Relaxed structures: Fe4Co3Ni

One point defect at a time was put into Fe4Co3Ni: Ni-on-Fe antisite (next to 4 Co and 4 Ni); Co vacancy (8-fold site). The perfect cell has 32 atoms. Its lattice was held, and the atoms relaxed.

A neutral Ni-on-Fe antisite (next to 4 Co and 4 Ni) in Fe4Co3Ni (Pmmm), 32-atom cell, spin-polarized, relaxed in PBEsol:
{"group": "Fmmm", "cell": {"a": 7.842, "b": 11.456, "c": 15.671}, "sites": [["Co", "16k", 0.25, 0.1226, 0.25], ["Co", "16m", 0, 0.1251, 0.3766], ["Co", "16m", 0, 0.126, 0.1257], ["Fe", "4b", 0, 0, 0.5], ["Fe", "8c", 0, 0.25, 0.25], ["Fe", "8h", 0, 0.2442, 0], ["Fe", "8i", 0, 0, 0.251], ["Fe", "16j", 0.25, 0.25, 0.1281], ["Fe", "16n", 0.2465, 0, 0.1218], ["Ni", "4a", 0, 0, 0], ["Ni", "16o", 0.2435, 0.1313, 0.5]]}

A neutral Ni-on-Fe antisite (next to 4 Co and 4 Ni) in Fe4Co3Ni (Pmmm), 32-atom cell, spin-polarized, relaxed in r2SCAN:
{"group": "Fmmm", "cell": {"a": 7.981, "b": 11.504, "c": 15.962}, "sites": [["Co", "16k", 0.25, 0.1235, 0.25], ["Co", "16m", 0, 0.125, 0.3762], ["Co", "16m", 0, 0.1257, 0.1252], ["Fe", "4b", 0, 0, 0.5], ["Fe", "8c", 0, 0.25, 0.25], ["Fe", "8h", 0, 0.2442, 0], ["Fe", "8i", 0, 0, 0.2507], ["Fe", "16j", 0.25, 0.25, 0.128], ["Fe", "16n", 0.2464, 0, 0.1218], ["Ni", "4a", 0, 0, 0], ["Ni", "16o", 0.2432, 0.1332, 0.5]]}

A neutral Co vacancy (8-fold site) in Fe4Co3Ni (Pmmm), 32-atom cell, spin-polarized, relaxed in PBEsol:
{"group": "Fmmm", "cell": {"a": 7.842, "b": 11.456, "c": 15.671}, "sites": [["Co", "4b", 0, 0, 0.5], ["Co", "8h", 0, 0.2432, 0.5], ["Co", "16j", 0.25, 0.25, 0.1254], ["Co", "16n", 0.2474, 0, 0.3722], ["Fe", "16k", 0.25, 0.126, 0.25], ["Fe", "16m", 0, 0.1216, 0.1181], ["Fe", "16m", 0, 0.1246, 0.3752], ["Fe", "16o", 0.2401, 0.1208, 0], ["Ni", "8c", 0, 0.25, 0.25], ["Ni", "8i", 0, 0, 0.2463]]}

A neutral Co vacancy (8-fold site) in Fe4Co3Ni (Pmmm), 32-atom cell, spin-polarized, relaxed in r2SCAN:
{"group": "Fmmm", "cell": {"a": 7.981, "b": 11.504, "c": 15.962}, "sites": [["Co", "4b", 0, 0, 0.5], ["Co", "8h", 0, 0.2463, 0.5], ["Co", "16j", 0.25, 0.25, 0.1257], ["Co", "16n", 0.2478, 0, 0.3726], ["Fe", "16k", 0.25, 0.1259, 0.25], ["Fe", "16m", 0, 0.1214, 0.1188], ["Fe", "16m", 0, 0.1253, 0.376], ["Fe", "16o", 0.2421, 0.1214, 0], ["Ni", "8c", 0, 0.25, 0.25], ["Ni", "8i", 0, 0, 0.2478]]}
